Relaxed structures from a DFT study of interstitial Mn in Al2O3 (R-3c)

They can include metastable forms and reference structures, such as a clean host or a free molecule. Learned potentials proposed many of the starting structures, and made any amorphous part.

A periodic cell (Al32MnO48, charge +3, atomic moments summing to 1.9 μB), relaxed in r2SCAN:
81
Lattice="-4.7595 -8.2436 0 -9.5189 0 0 -4.7595 -2.7479 -8.6638" pbc="T T T"
Al -9.513 -8.262 -8.436
Al -11.915 -4.119 -8.436
Al -7.126 -4.11 -8.435
Al -14.278 -8.246 -8.272
O -13.332 -9.607 -7.55
O -8.591 -9.616 -7.579
O -15.93 -8.384 -7.55
O -11.146 -8.337 -7.556
O -8.753 -6.759 -7.642
O -13.574 -6.745 -7.551
O -10.997 -5.53 -7.643
O -6.245 -5.487 -7.555
O -13.548 -4.241 -7.58
O -8.807 -4.202 -7.643
O -11.165 -2.666 -7.556
O -6.416 -2.634 -7.579
Al -11.936 -6.872 -6.77
Al -7.121 -6.903 -6.768
Al -9.5 -2.719 -6.768
Al -4.759 -2.75 -6.76
Al -9.521 -5.497 -6.596
Al -16.667 -9.623 -6.255
Al -11.89 -9.624 -6.255
Al -14.278 -5.487 -6.256
O -15.007 -9.752 -5.415
O -10.259 -9.754 -5.413
O -12.61 -8.125 -5.414
O -7.869 -8.105 -5.403
O -15.216 -6.861 -5.415
O -10.348 -6.842 -5.402
O -12.602 -5.625 -5.404
O -7.937 -5.548 -5.399
O -10.269 -4.106 -5.4
O -5.464 -4.012 -5.413
O -8.086 -2.764 -5.404
O -12.833 -2.728 -5.413
Al -9.505 -8.34 -4.584
Al -14.279 -8.246 -4.575
Al -11.989 -4.089 -4.584
Al -7.064 -4.063 -4.584
Mn -9.519 -5.497 -4.331
Al -11.973 -6.931 -4.079
Al -7.047 -6.906 -4.079
Al -9.531 -2.654 -4.079
Al -4.758 -2.749 -4.088
O -10.952 -8.23 -3.259
O -13.573 -6.983 -3.25
O -8.768 -6.889 -3.264
O -11.099 -5.448 -3.263
O -6.435 -5.369 -3.259
O -8.688 -4.153 -3.262
O -11.168 -2.89 -3.26
O -6.203 -8.267 -3.25
O -3.821 -4.134 -3.248
O -6.427 -2.869 -3.249
O -8.778 -1.24 -3.25
O -4.03 -1.243 -3.248
Al -4.759 -5.508 -2.408
Al -7.147 -1.371 -2.408
Al -2.37 -1.371 -2.408
Al -9.518 -5.498 -2.067
Al -9.537 -8.276 -1.894
Al -14.279 -8.244 -1.902
Al -11.917 -4.091 -1.895
Al -7.102 -4.123 -1.894
O -12.621 -8.361 -1.084
O -7.872 -8.329 -1.107
O -5.489 -6.753 -1.083
O -12.792 -5.508 -1.108
O -5.464 -4.25 -1.113
O -7.892 -2.658 -1.107
O -3.108 -2.61 -1.113
O -10.446 -1.379 -1.084
O -5.705 -1.388 -1.113
O -10.23 -6.793 -1.02
O -8.041 -5.465 -1.02
O -10.284 -4.236 -1.021
Al -4.759 -2.749 -0.39
Al -11.912 -6.884 -0.227
Al -7.122 -6.876 -0.227
Al -9.525 -2.733 -0.227

A periodic cell (Al32MnO48, charge +3, atomic moments summing to 3.9 μB), relaxed in r2SCAN:
81
Lattice="-4.7595 -8.2436 0 -9.5189 0 0 -4.7595 -2.7479 -8.6638" pbc="T T T"
Al -9.528 -8.268 -8.438
Al -11.923 -4.122 -8.435
Al -7.132 -4.11 -8.443
Al -14.286 -8.239 -8.234
O -8.753 -6.765 -7.673
O -10.997 -5.532 -7.652
O -8.818 -4.192 -7.664
O -8.605 -9.618 -7.57
O -11.157 -8.343 -7.554
O -6.233 -5.481 -7.573
O -13.549 -4.239 -7.576
O -6.428 -2.636 -7.577
O -13.341 -9.607 -7.535
O -15.943 -8.383 -7.532
O -13.566 -6.741 -7.534
O -11.175 -2.671 -7.546
Al -11.924 -6.873 -6.751
Al -7.124 -6.879 -6.767
Al -4.768 -2.754 -6.758
Al -9.511 -2.722 -6.766
Al -9.498 -5.506 -6.643
Al -14.274 -5.491 -6.253
Al -16.678 -9.621 -6.245
Al -11.904 -9.626 -6.249
O -7.886 -5.549 -5.494
O -15.015 -9.766 -5.407
O -10.274 -9.76 -5.413
O -12.613 -8.125 -5.397
O -7.885 -8.103 -5.394
O -15.209 -6.871 -5.417
O -10.351 -6.843 -5.439
O -12.603 -5.622 -5.384
O -10.269 -4.149 -5.402
O -5.458 -4.012 -5.418
O -8.101 -2.776 -5.395
O -12.84 -2.727 -5.404
Al -9.53 -8.343 -4.599
Al -14.286 -8.249 -4.572
Al -12.006 -4.087 -4.562
Al -7.06 -4.082 -4.613
Mn -9.53 -5.497 -4.329
Al -7.055 -6.908 -4.096
Al -9.532 -2.652 -4.059
Al -4.776 -2.745 -4.086
Al -12.002 -6.912 -4.045
O -6.222 -8.268 -3.254
O -10.961 -8.218 -3.263
O -8.792 -6.846 -3.257
O -6.459 -5.373 -3.274
O -11.177 -2.892 -3.264
O -6.449 -2.87 -3.26
O -4.047 -1.229 -3.251
O -13.604 -6.983 -3.24
O -11.176 -5.445 -3.164
O -8.711 -4.151 -3.219
O -3.852 -4.124 -3.242
O -8.788 -1.235 -3.244
Al -4.788 -5.504 -2.405
Al -7.158 -1.369 -2.409
Al -2.383 -1.374 -2.413
Al -9.563 -5.488 -2.016
Al -9.551 -8.273 -1.892
Al -14.294 -8.241 -1.899
Al -11.938 -4.116 -1.892
Al -7.138 -4.122 -1.907
O -12.633 -8.359 -1.081
O -7.886 -8.323 -1.112
O -5.513 -6.756 -1.082
O -12.829 -5.513 -1.085
O -5.496 -4.253 -1.124
O -7.906 -2.652 -1.104
O -3.119 -2.612 -1.126
O -10.457 -1.377 -1.088
O -5.721 -1.387 -1.123
O -10.244 -6.803 -0.994
O -8.065 -5.463 -1.006
O -10.309 -4.231 -0.985
Al -4.776 -2.756 -0.424
Al -11.93 -6.885 -0.215
Al -7.139 -6.873 -0.223
Al -9.534 -2.727 -0.22

A periodic cell (Al32MnO48, charge +1), relaxed in r2SCAN:
81
Lattice="-4.7595 -8.2436 0 -9.5189 0 0 -4.7595 -2.7479 -8.6638" pbc="T T T"
Al -9.522 -8.255 -8.432
Al -11.906 -4.116 -8.432
Al -7.129 -4.121 -8.431
Al -14.278 -8.246 -8.317
O -13.347 -9.619 -7.564
O -8.598 -9.616 -7.581
O -15.932 -8.363 -7.564
O -11.166 -8.356 -7.577
O -13.555 -6.752 -7.564
O -8.771 -6.758 -7.619
O -10.987 -5.514 -7.619
O -6.219 -5.495 -7.577
O -13.546 -4.235 -7.58
O -8.801 -4.219 -7.618
O -11.171 -2.641 -7.578
O -6.413 -2.639 -7.581
Al -11.914 -6.881 -6.74
Al -7.125 -6.879 -6.739
Al -9.519 -2.734 -6.739
Al -4.759 -2.75 -6.745
Al -9.523 -5.499 -6.498
Al -16.663 -9.619 -6.253
Al -11.895 -9.624 -6.252
Al -14.276 -5.492 -6.252
O -15.009 -9.722 -5.414
O -10.253 -9.745 -5.415
O -12.634 -8.141 -5.415
O -7.868 -8.125 -5.417
O -15.189 -6.875 -5.415
O -10.446 -6.924 -5.437
O -12.618 -5.616 -5.417
O -7.814 -5.591 -5.432
O -10.292 -3.98 -5.435
O -5.474 -4.011 -5.415
O -8.07 -2.756 -5.416
O -12.83 -2.737 -5.416
Al -9.509 -8.29 -4.577
Al -14.277 -8.245 -4.569
Al -11.943 -4.109 -4.577
Al -7.104 -4.093 -4.576
Mn -9.516 -5.497 -4.33
Al -11.934 -6.901 -4.086
Al -7.094 -6.885 -4.087
Al -9.526 -2.703 -4.086
Al -4.76 -2.749 -4.094
O -6.207 -8.258 -3.248
O -10.967 -8.239 -3.248
O -13.564 -6.984 -3.247
O -8.744 -7.018 -3.229
O -11.223 -5.404 -3.23
O -6.419 -5.379 -3.246
O -8.589 -4.067 -3.227
O -3.847 -4.12 -3.249
O -11.168 -2.87 -3.248
O -6.402 -2.852 -3.248
O -4.028 -1.274 -3.249
O -8.783 -1.248 -3.249
Al -4.762 -5.502 -2.411
Al -7.141 -1.37 -2.411
Al -2.374 -1.376 -2.411
Al -9.518 -5.496 -2.163
Al -9.517 -8.261 -1.924
Al -14.278 -8.246 -1.918
Al -11.914 -4.116 -1.924
Al -7.124 -4.114 -1.923
O -12.625 -8.355 -1.082
O -7.866 -8.354 -1.085
O -5.491 -6.76 -1.083
O -12.818 -5.5 -1.086
O -5.483 -4.242 -1.099
O -7.871 -2.64 -1.086
O -3.105 -2.631 -1.099
O -10.44 -1.379 -1.083
O -5.689 -1.375 -1.099
O -10.237 -6.776 -1.045
O -8.052 -5.48 -1.044
O -10.267 -4.236 -1.044
Al -4.759 -2.749 -0.345
Al -11.909 -6.873 -0.231
Al -7.131 -6.879 -0.232
Al -9.515 -2.739 -0.232

A periodic cell (Al32MnO48, charge +1, atomic moments summing to 1.9 μB), relaxed in r2SCAN:
81
Lattice="-4.7595 -8.2436 0 -9.5189 0 0 -4.7595 -2.7479 -8.6638" pbc="T T T"
Al -9.516 -8.269 -8.428
Al -11.897 -4.125 -8.427
Al -7.119 -4.132 -8.432
Al -14.268 -8.255 -8.311
O -13.341 -9.63 -7.56
O -8.59 -9.629 -7.575
O -15.923 -8.376 -7.56
O -11.163 -8.372 -7.583
O -13.541 -6.762 -7.562
O -8.758 -6.77 -7.625
O -10.973 -5.523 -7.616
O -6.199 -5.505 -7.588
O -13.534 -4.244 -7.575
O -8.792 -4.225 -7.619
O -11.163 -2.654 -7.57
O -6.406 -2.653 -7.58
Al -11.901 -6.896 -6.74
Al -7.107 -6.885 -6.745
Al -4.752 -2.762 -6.743
Al -9.512 -2.744 -6.736
Al -9.497 -5.513 -6.508
Al -11.888 -9.636 -6.253
Al -14.262 -5.503 -6.251
Al -16.656 -9.631 -6.248
O -10.455 -6.966 -5.459
O -7.754 -5.595 -5.471
O -10.247 -9.762 -5.415
O -15.001 -9.738 -5.409
O -12.633 -8.158 -5.412
O -7.862 -8.135 -5.417
O -15.169 -6.893 -5.418
O -12.606 -5.627 -5.41
O -10.285 -4 -5.42
O -5.457 -4.021 -5.415
O -8.064 -2.766 -5.414
O -12.82 -2.747 -5.409
Al -14.271 -8.258 -4.566
Al -9.508 -8.31 -4.581
Al -11.945 -4.12 -4.559
Al -7.084 -4.096 -4.578
Mn -9.511 -5.508 -4.33
Al -11.939 -6.918 -4.08
Al -7.078 -6.895 -4.098
Al -4.751 -2.757 -4.092
Al -9.514 -2.704 -4.077
O -6.202 -8.267 -3.249
O -10.959 -8.249 -3.244
O -13.566 -6.994 -3.243
O -8.737 -7.014 -3.238
O -11.267 -5.42 -3.188
O -6.415 -5.387 -3.248
O -3.853 -4.122 -3.24
O -8.568 -4.049 -3.2
O -11.161 -2.88 -3.241
O -6.389 -2.856 -3.246
O -8.776 -1.252 -3.243
O -4.022 -1.276 -3.249
Al -4.76 -5.511 -2.407
Al -7.135 -1.379 -2.405
Al -2.367 -1.384 -2.41
Al -9.526 -5.503 -2.149
Al -14.27 -8.252 -1.915
Al -9.511 -8.27 -1.922
Al -11.915 -4.129 -1.913
Al -7.122 -4.119 -1.919
O -12.617 -8.361 -1.078
O -7.859 -8.361 -1.088
O -5.488 -6.771 -1.082
O -12.823 -5.509 -1.07
O -5.482 -4.253 -1.096
O -7.86 -2.643 -1.075
O -3.099 -2.638 -1.099
O -10.432 -1.385 -1.083
O -5.682 -1.384 -1.098
O -10.231 -6.791 -1.039
O -8.049 -5.491 -1.042
O -10.264 -4.244 -1.033
Al -4.754 -2.76 -0.348
Al -11.903 -6.882 -0.226
Al -7.126 -6.889 -0.231
Al -9.506 -2.745 -0.23

A periodic cell (Al32MnO48, charge +1, atomic moments summing to 3.8 μB), relaxed in r2SCAN:
81
Lattice="-4.7595 -8.2436 0 -9.5189 0 0 -4.7595 -2.7479 -8.6638" pbc="T T T"
Al -9.524 -8.258 -8.432
Al -11.907 -4.112 -8.432
Al -7.125 -4.121 -8.432
Al -14.279 -8.245 -8.302
O -13.348 -9.623 -7.562
O -8.602 -9.614 -7.577
O -15.937 -8.361 -7.561
O -11.169 -8.365 -7.584
O -13.55 -6.75 -7.561
O -8.764 -6.76 -7.634
O -10.99 -5.52 -7.634
O -6.209 -5.492 -7.585
O -13.542 -4.232 -7.576
O -8.803 -4.212 -7.633
O -11.177 -2.633 -7.585
O -6.411 -2.645 -7.576
Al -11.907 -6.888 -6.745
Al -7.12 -6.869 -6.745
Al -9.529 -2.733 -6.745
Al -4.759 -2.749 -6.745
Al -9.52 -5.496 -6.527
Al -16.666 -9.615 -6.252
Al -11.898 -9.628 -6.252
Al -14.271 -5.493 -6.252
O -10.461 -6.965 -5.464
O -7.775 -5.578 -5.465
O -10.32 -3.948 -5.467
O -10.259 -9.753 -5.413
O -15.01 -9.711 -5.416
O -12.642 -8.146 -5.416
O -7.87 -8.118 -5.415
O -15.181 -6.878 -5.415
O -12.613 -5.616 -5.415
O -5.462 -4.01 -5.414
O -8.074 -2.759 -5.415
O -12.834 -2.728 -5.414
Al -9.511 -8.309 -4.576
Al -14.278 -8.245 -4.572
Al -11.957 -4.098 -4.576
Al -7.087 -4.084 -4.576
Mn -9.518 -5.497 -4.33
Al -11.95 -6.91 -4.087
Al -7.08 -6.896 -4.087
Al -9.526 -2.686 -4.087
Al -4.759 -2.749 -4.091
O -6.203 -8.267 -3.25
O -10.963 -8.236 -3.248
O -13.575 -6.984 -3.249
O -8.717 -7.048 -3.197
O -11.262 -5.416 -3.199
O -6.424 -5.379 -3.248
O -3.856 -4.116 -3.248
O -8.576 -4.028 -3.2
O -11.167 -2.877 -3.248
O -6.395 -2.848 -3.247
O -4.027 -1.284 -3.247
O -8.778 -1.242 -3.25
Al -4.766 -5.502 -2.412
Al -7.139 -1.367 -2.411
Al -2.372 -1.38 -2.412
Al -9.518 -5.499 -2.135
Al -9.508 -8.262 -1.918
Al -14.278 -8.245 -1.919
Al -11.917 -4.125 -1.918
Al -7.13 -4.107 -1.918
O -7.86 -8.361 -1.078
O -12.626 -8.35 -1.087
O -5.495 -6.763 -1.087
O -12.828 -5.502 -1.078
O -5.488 -4.244 -1.102
O -7.868 -2.63 -1.079
O -3.1 -2.634 -1.103
O -10.435 -1.38 -1.087
O -5.69 -1.372 -1.101
O -10.235 -6.783 -1.03
O -8.047 -5.475 -1.029
O -10.274 -4.235 -1.029
Al -4.758 -2.75 -0.36
Al -11.912 -6.874 -0.231
Al -7.13 -6.882 -0.231
Al -9.514 -2.736 -0.231

A periodic cell (Al32MnO48, charge -1, atomic moments summing to 1.9 μB), relaxed in r2SCAN:
81
Lattice="-4.7595 -8.2436 0 -9.5189 0 0 -4.7595 -2.7479 -8.6638" pbc="T T T"
Al -9.554 -8.253 -8.41
Al -7.161 -4.161 -8.382
Al -11.916 -4.12 -8.441
Al -14.304 -8.247 -8.339
O -8.934 -4.14 -7.764
O -6.128 -5.531 -7.669
O -13.37 -9.619 -7.563
O -8.62 -9.624 -7.581
O -11.191 -8.384 -7.57
O -13.532 -6.772 -7.566
O -8.823 -6.77 -7.641
O -11.029 -5.514 -7.606
O -13.535 -4.228 -7.584
O -6.435 -2.668 -7.554
O -11.207 -2.633 -7.571
O -15.952 -8.357 -7.539
Al -11.914 -6.897 -6.722
Al -7.169 -6.841 -6.704
Al -4.754 -2.755 -6.738
Al -9.548 -2.726 -6.735
Al -9.57 -5.46 -6.486
Al -14.265 -5.511 -6.286
Al -16.67 -9.615 -6.238
Al -11.908 -9.613 -6.241
O -7.733 -5.229 -6.071
O -10.254 -9.751 -5.41
O -15.025 -9.718 -5.402
O -7.894 -8.168 -5.446
O -12.672 -8.148 -5.414
O -10.524 -6.96 -5.442
O -15.191 -6.854 -5.4
O -12.629 -5.609 -5.404
O -10.283 -3.964 -5.44
O -5.406 -4.014 -5.427
O -12.819 -2.745 -5.404
O -8.089 -2.697 -5.404
Al -7.064 -4.12 -4.749
Al -14.286 -8.255 -4.564
Al -9.502 -8.247 -4.574
Al -11.904 -4.119 -4.566
Mn -8.751 -5.572 -4.465
Al -11.903 -6.895 -4.091
Al -9.516 -2.755 -4.06
Al -4.754 -2.753 -4.084
Al -6.995 -6.804 -3.949
O -6.435 -2.889 -3.288
O -11.013 -8.277 -3.25
O -6.203 -8.255 -3.221
O -13.536 -6.993 -3.228
O -11.19 -5.401 -3.221
O -3.818 -4.112 -3.228
O -11.188 -2.853 -3.239
O -8.801 -1.255 -3.24
O -4.038 -1.278 -3.237
O -8.895 -7.038 -3.11
O -6.253 -5.398 -3.085
O -8.772 -4.019 -2.978
Al -7.158 -1.407 -2.425
Al -2.386 -1.37 -2.386
Al -4.675 -5.5 -2.348
Al -9.587 -5.497 -2.219
Al -7.151 -4.16 -1.968
Al -14.275 -8.252 -1.907
Al -9.556 -8.261 -1.902
Al -11.898 -4.11 -1.918
O -12.636 -8.358 -1.071
O -7.868 -8.361 -1.089
O -12.816 -5.499 -1.069
O -5.499 -4.233 -1.061
O -7.863 -2.639 -1.071
O -3.114 -2.64 -1.089
O -10.44 -1.382 -1.093
O -5.725 -1.397 -1.132
O -10.284 -6.785 -1.008
O -5.476 -6.794 -1.024
O -8.081 -5.512 -1.035
O -10.31 -4.273 -0.996
Al -9.515 -2.757 -0.263
Al -4.782 -2.746 -0.33
Al -11.929 -6.876 -0.202
Al -7.154 -6.893 -0.227

A periodic cell (Al32MnO48, charge -1, atomic moments summing to 3.7 μB), relaxed in r2SCAN:
81
Lattice="-4.7595 -8.2436 0 -9.5189 0 0 -4.7595 -2.7479 -8.6638" pbc="T T T"
Al -9.542 -8.249 -8.408
Al -11.91 -4.116 -8.43
Al -14.291 -8.231 -8.335
Al -7.152 -4.178 -8.323
O -8.977 -4.081 -7.827
O -8.799 -6.75 -7.666
O -6.075 -5.566 -7.706
O -13.36 -9.604 -7.555
O -8.621 -9.611 -7.566
O -11.171 -8.379 -7.555
O -13.497 -6.775 -7.564
O -11.007 -5.514 -7.606
O -13.523 -4.223 -7.574
O -11.212 -2.616 -7.568
O -15.951 -8.34 -7.541
O -6.424 -2.663 -7.542
Al -11.882 -6.891 -6.702
Al -7.146 -6.807 -6.706
Al -4.756 -2.759 -6.721
Al -9.559 -2.686 -6.733
Al -9.473 -5.364 -6.609
Al -14.252 -5.511 -6.287
Al -16.688 -9.59 -6.234
Al -11.911 -9.622 -6.219
O -7.677 -5.105 -6.213
O -10.263 -9.768 -5.394
O -15.037 -9.693 -5.403
O -12.681 -8.151 -5.401
O -7.906 -8.131 -5.414
O -10.532 -7.002 -5.37
O -15.207 -6.837 -5.411
O -12.616 -5.611 -5.401
O -5.424 -4.031 -5.408
O -10.296 -3.937 -5.449
O -12.825 -2.737 -5.404
O -8.098 -2.709 -5.384
Al -7.126 -4.233 -4.712
Al -14.317 -8.218 -4.561
Al -11.916 -4.111 -4.573
Al -9.519 -8.31 -4.526
Mn -9.148 -5.62 -4.501
Al -11.919 -6.915 -4.074
Al -4.776 -2.789 -4.081
Al -9.514 -2.712 -4.071
Al -7.128 -6.81 -3.934
O -6.43 -2.887 -3.271
O -11.009 -8.28 -3.223
O -6.218 -8.241 -3.223
O -13.551 -6.985 -3.226
O -11.172 -5.412 -3.224
O -3.814 -4.131 -3.229
O -11.172 -2.861 -3.239
O -4.04 -1.334 -3.22
O -8.806 -1.235 -3.235
O -6.301 -5.376 -3.125
O -8.684 -4.008 -3.073
O -8.815 -7.152 -3.044
Al -4.703 -5.504 -2.362
Al -7.164 -1.407 -2.425
Al -2.378 -1.374 -2.371
Al -9.519 -5.531 -2.221
Al -7.135 -4.136 -1.956
Al -9.541 -8.293 -1.851
Al -14.281 -8.249 -1.904
Al -11.878 -4.126 -1.924
O -12.637 -8.353 -1.065
O -7.846 -8.386 -1.055
O -12.811 -5.504 -1.075
O -5.494 -4.242 -1.074
O -3.095 -2.655 -1.085
O -7.859 -2.639 -1.073
O -10.425 -1.384 -1.093
O -5.741 -1.408 -1.132
O -10.265 -6.788 -1
O -5.478 -6.78 -1.033
O -8.05 -5.509 -1.04
O -10.261 -4.279 -1.04
Al -4.774 -2.752 -0.388
Al -9.495 -2.756 -0.275
Al -11.923 -6.869 -0.201
Al -7.142 -6.902 -0.212

A periodic cell (Al32MnO48, charge -3), relaxed in r2SCAN:
81
Lattice="-4.7595 -8.2436 0 -9.5189 0 0 -4.7595 -2.7479 -8.6638" pbc="T T T"
Al -9.534 -8.258 -8.46
Al -7.109 -4.18 -8.431
Al -11.901 -4.13 -8.383
Al -14.309 -8.269 -8.341
O -6.358 -2.641 -7.676
O -13.375 -9.622 -7.62
O -8.6 -9.622 -7.59
O -11.171 -8.344 -7.598
O -8.787 -6.814 -7.623
O -13.544 -6.749 -7.644
O -10.964 -5.555 -7.619
O -6.253 -5.508 -7.557
O -8.787 -4.265 -7.619
O -11.159 -2.647 -7.562
O -15.935 -8.432 -7.497
O -13.524 -4.206 -7.549
Al -11.931 -6.85 -6.761
Al -4.749 -2.749 -6.767
Al -7.144 -6.912 -6.7
Al -9.476 -2.78 -6.688
Al -9.551 -5.567 -6.358
Al -14.303 -5.487 -6.373
Al -11.847 -9.512 -6.341
Al -16.641 -9.644 -6.215
O -7.932 -2.611 -5.702
O -10.37 -4.098 -5.605
O -10.229 -9.725 -5.462
O -12.658 -8.107 -5.454
O -15.182 -6.864 -5.478
O -7.917 -5.71 -5.535
O -5.467 -3.989 -5.457
O -14.99 -9.749 -5.356
O -7.883 -8.19 -5.421
O -10.465 -6.935 -5.44
O -12.645 -5.619 -5.448
O -12.824 -2.761 -5.416
Al -7.13 -3.842 -4.739
Al -9.501 -8.297 -4.572
Al -14.325 -8.174 -4.57
Al -11.882 -4.143 -4.596
Al -11.898 -6.906 -4.109
Mn -8.961 -4.701 -4.09
Al -4.728 -2.796 -4.1
Al -7.269 -6.619 -3.953
Al -9.534 -2.609 -3.851
O -11.008 -8.294 -3.263
O -3.807 -4.145 -3.26
O -11.286 -2.826 -3.282
O -6.356 -2.802 -3.277
O -6.233 -8.21 -3.247
O -8.844 -7.224 -3.207
O -13.508 -6.984 -3.244
O -6.136 -5.483 -3.229
O -11.211 -5.422 -3.248
O -4.046 -1.352 -3.246
O -8.747 -1.142 -3.233
Al -4.673 -5.503 -2.364
O -9.131 -3.561 -2.372
Al -7.111 -1.406 -2.355
Al -2.402 -1.354 -2.428
Al -7.339 -4.317 -2.316
Al -9.528 -5.627 -2.232
Al -9.526 -8.324 -1.928
Al -14.261 -8.232 -1.925
Al -11.914 -4.148 -1.934
O -7.856 -8.403 -1.092
O -12.62 -8.334 -1.061
O -10.266 -6.864 -1.055
O -5.479 -6.802 -1.054
O -12.815 -5.548 -1.081
O -5.453 -4.278 -1.106
O -3.108 -2.663 -1.092
O -10.422 -1.424 -1.13
O -5.636 -1.375 -1.064
O -8.084 -5.543 -0.995
O -7.708 -2.54 -0.994
O -10.495 -4.43 -0.84
Al -9.432 -2.925 -0.624
Al -7.147 -6.912 -0.256
Al -4.776 -2.802 -0.293
Al -11.901 -6.897 -0.198

A periodic cell (Al32MnO48, charge -3, atomic moments summing to 2 μB), relaxed in r2SCAN:
81
Lattice="-4.7595 -8.2436 0 -9.5189 0 0 -4.7595 -2.7479 -8.6638" pbc="T T T"
Al -9.527 -8.261 -8.47
Al -7.097 -4.171 -8.438
Al -14.291 -8.266 -8.329
Al -11.863 -4.116 -8.332
O -6.351 -2.637 -7.669
O -13.361 -9.624 -7.605
O -8.598 -9.617 -7.588
O -11.152 -8.353 -7.59
O -13.526 -6.757 -7.627
O -8.755 -6.818 -7.639
O -10.922 -5.587 -7.637
O -6.191 -5.513 -7.608
O -8.758 -4.263 -7.614
O -11.154 -2.617 -7.575
O -15.924 -8.432 -7.513
O -13.511 -4.201 -7.532
Al -11.902 -6.852 -6.76
Al -7.092 -6.918 -6.763
Al -4.752 -2.748 -6.754
Al -9.477 -2.789 -6.647
Al -9.487 -5.557 -6.408
Al -11.844 -9.535 -6.328
Al -14.285 -5.484 -6.348
Al -16.637 -9.647 -6.22
O -10.479 -4.127 -5.73
O -7.922 -2.631 -5.663
O -7.773 -5.716 -5.579
O -12.628 -8.11 -5.452
O -15.151 -6.897 -5.481
O -14.992 -9.762 -5.358
O -10.232 -9.726 -5.449
O -7.865 -8.178 -5.411
O -10.426 -6.915 -5.43
O -12.645 -5.629 -5.449
O -5.505 -4.005 -5.447
O -12.844 -2.746 -5.418
Al -7.248 -4.002 -4.757
Al -9.502 -8.297 -4.561
Al -14.29 -8.216 -4.579
Al -11.905 -4.117 -4.608
Mn -9.282 -4.796 -4.154
Al -11.908 -6.896 -4.111
Al -7.212 -6.761 -4.055
Al -4.797 -2.804 -4.102
Al -9.527 -2.643 -3.773
O -10.999 -8.272 -3.255
O -6.223 -8.233 -3.262
O -13.534 -6.969 -3.259
O -6.261 -5.471 -3.257
O -11.253 -5.399 -3.273
O -3.855 -4.142 -3.269
O -6.427 -2.833 -3.262
O -8.781 -7.226 -3.207
O -11.313 -2.819 -3.249
O -4.069 -1.36 -3.245
O -8.735 -1.124 -3.244
Al -4.738 -5.498 -2.405
Al -2.415 -1.351 -2.421
O -9.044 -3.429 -2.253
Al -7.117 -1.395 -2.327
Al -9.5 -5.597 -2.182
Al -7.35 -4.229 -2.236
Al -9.515 -8.308 -1.933
Al -14.262 -8.226 -1.93
Al -11.922 -4.143 -1.94
O -7.852 -8.397 -1.089
O -12.621 -8.315 -1.072
O -10.251 -6.854 -1.06
O -5.488 -6.789 -1.073
O -12.834 -5.54 -1.099
O -5.48 -4.278 -1.132
O -3.115 -2.661 -1.085
O -10.424 -1.39 -1.115
O -5.615 -1.353 -1.065
O -8.059 -5.535 -0.994
O -10.479 -4.435 -0.861
O -7.649 -2.507 -0.91
Al -9.417 -2.875 -0.541
Al -7.139 -6.912 -0.252
Al -4.785 -2.798 -0.322
Al -11.898 -6.884 -0.216

A periodic cell (Al32MnO48, charge -3, atomic moments summing to 3.5 μB), relaxed in r2SCAN:
81
Lattice="-4.7595 -8.2436 0 -9.5189 0 0 -4.7595 -2.7479 -8.6638" pbc="T T T"
Al -9.541 -8.268 -8.478
Al -7.113 -4.144 -8.432
Al -14.314 -8.29 -8.303
Al -11.837 -4.084 -8.319
O -8.765 -6.805 -7.661
O -10.943 -5.627 -7.7
O -6.366 -2.638 -7.651
O -13.355 -9.644 -7.586
O -8.62 -9.627 -7.605
O -11.164 -8.377 -7.601
O -13.54 -6.759 -7.614
O -6.186 -5.479 -7.575
O -8.768 -4.253 -7.642
O -13.515 -4.223 -7.553
O -11.159 -2.563 -7.645
O -15.952 -8.418 -7.527
Al -11.902 -6.891 -6.757
Al -7.112 -6.904 -6.792
Al -4.748 -2.757 -6.749
Al -9.49 -2.78 -6.623
Al -9.544 -5.538 -6.495
Al -16.633 -9.656 -6.261
Al -11.86 -9.618 -6.307
Al -14.28 -5.499 -6.287
O -10.553 -4.091 -5.892
O -7.736 -5.707 -5.556
O -7.927 -2.749 -5.592
O -10.227 -9.741 -5.451
O -7.85 -8.185 -5.459
O -15.135 -6.95 -5.472
O -10.44 -6.944 -5.475
O -15.004 -9.753 -5.442
O -12.617 -8.164 -5.445
O -12.633 -5.651 -5.434
O -5.474 -4.01 -5.425
O -12.827 -2.751 -5.421
Al -14.255 -8.343 -4.593
Al -9.482 -8.285 -4.606
Al -11.818 -4.111 -4.606
Al -7.16 -4.082 -4.596
Mn -9.237 -5.181 -4.247
Al -11.923 -6.89 -4.108
Al -7.062 -6.913 -4.149
Al -4.755 -2.77 -4.109
Al -9.464 -2.921 -3.635
O -8.715 -7.114 -3.351
O -6.191 -8.299 -3.277
O -10.963 -8.224 -3.273
O -13.552 -7.026 -3.271
O -6.295 -5.497 -3.338
O -3.883 -4.135 -3.263
O -4.036 -1.292 -3.278
O -11.33 -5.426 -3.191
O -11.302 -2.842 -3.196
O -6.371 -2.787 -3.241
O -8.735 -1.246 -3.236
Al -4.777 -5.529 -2.448
Al -2.414 -1.358 -2.412
Al -7.07 -1.327 -2.335
Al -9.612 -5.235 -2.093
Al -9.483 -8.166 -1.988
Al -7.255 -4.076 -1.999
O -9.074 -3.462 -2.018
Al -14.264 -8.251 -1.947
Al -12.019 -4.128 -1.924
O -5.513 -4.263 -1.153
O -12.624 -8.292 -1.101
O -7.848 -8.343 -1.125
O -10.236 -6.752 -1.086
O -5.519 -6.786 -1.11
O -12.899 -5.535 -1.101
O -3.143 -2.622 -1.091
O -10.439 -1.367 -1.084
O -5.574 -1.267 -1.105
O -8.086 -5.489 -0.985
O -7.59 -2.456 -0.919
O -10.608 -4.381 -0.779
Al -9.442 -2.792 -0.379
Al -4.803 -2.744 -0.368
Al -11.905 -6.856 -0.253
Al -7.153 -6.884 -0.257
